Relaxed structures: BaS

In BaS, a fraction x of the S atoms was replaced by Se. Every composition used one cell of 8 atoms with 4 of these sites, and the atoms and the lattice relaxed.

Ba4SeS3 (Pm-3m), relaxed in PBEsol (Quantum ESPRESSO):
{"group": "Pm-3m", "cell": {"a": 6.4}, "sites": [["Ba", "1a", 0, 0, 0], ["Ba", "3c", 0, 0.5, 0.5], ["S", "3d", 0, 0, 0.5], ["Se", "1b", 0.5, 0.5, 0.5]]}

Ba2SeS (P4/mmm), relaxed in PBEsol (Quantum ESPRESSO):
{"group": "P4/mmm", "cell": {"a": 4.565, "c": 6.456}, "sites": [["Ba", "1a", 0, 0, 0], ["Ba", "1d", 0.5, 0.5, 0.5], ["S", "1c", 0.5, 0.5, 0], ["Se", "1b", 0, 0, 0.5]]}

Ba2SeS (P4/mmm), relaxed in revTPSS (VASP):
{"group": "P4/mmm", "cell": {"a": 4.616, "c": 6.529}, "sites": [["Ba", "1a", 0, 0, 0], ["Ba", "1d", 0.5, 0.5, 0.5], ["S", "1c", 0.5, 0.5, 0], ["Se", "1b", 0, 0, 0.5]]}

Ba4Se3S (Pm-3m), relaxed in PBEsol (Quantum ESPRESSO):
{"group": "Pm-3m", "cell": {"a": 6.508}, "sites": [["Ba", "1b", 0.5, 0.5, 0.5], ["Ba", "3d", 0, 0, 0.5], ["S", "1a", 0, 0, 0], ["Se", "3c", 0, 0.5, 0.5]]}

BaSe (Fm-3m), relaxed in revTPSS (VASP):
{"group": "Fm-3m", "cell": {"a": 6.634}, "sites": [["Ba", "4a", 0, 0, 0], ["Se", "4b", 0, 0, 0.5]]}
